Computed properties of ScMn5Sn2C2 (I4/mmm)

The starting structure is that of Mn3SnC (Pm-3m), with 1/6 of the Mn replaced by Sc in one ordered arrangement.

Structure relaxed by PBE in the program Quantum ESPRESSO. Relaxed separately: the machine-learned potential MACE-MPA-0.

Computing times, on virtual CPUs of a shared server
Method | k-points | One run
PBE (Quantum ESPRESSO) | 7×7×7 | 5.1 min on 16 CPUs
MACE-MPA-0 | n/a | under 1 s on 1 CPU
One run is the wall time to compute the 10-atom cell from scratch, at fixed geometry with those k-points, plus any analysis of its bands, orbitals and charges, which differs between methods.

The density of states is a broadened average over interpolated bands, and can be 20% or more from the value at the Fermi level itself. The formation energy's elemental references include diamond-cubic C and antiferromagnetic fcc Mn. The spins were started parallel, and another order may lie lower.

data_ScMn5Sn2C2
_symmetry_space_group_name_H-M 'I4/mmm'
_symmetry_Int_Tables_number 139
_cell_length_a 5.76
_cell_length_b 5.76
_cell_length_c 8.576
_cell_angle_alpha 90
_cell_angle_beta 90
_cell_angle_gamma 90
loop_
_atom_site_label
_atom_site_fract_x
_atom_site_fract_y
_atom_site_fract_z
C1 0 0 0.261
Sc1 0 0 0
Mn1 0.25 0.25 0.25
Mn2 0 0 0.5
Sn1 0 0.5 0

Property | PBE | MACE-MPA-0
Formation energy (eV/atom) | −0.096 | −0.188
Spin moment per atom (μB) | 1.54 | n/a
Volume per atom (Å³) | 14.23 | 13.32
Bulk modulus (GPa) | n/a | 96
Density of states at E_F (states/eV per atom) | 0.79 | n/a

It has no band gap in PBE, and the states at the Fermi level are mainly Mn d. In VASP, PBE gives a density of states at E_F of 0.87 states/eV per atom.

At 0 K, MACE-MPA-0 finds no imaginary vibration in a supercell of 80 atoms.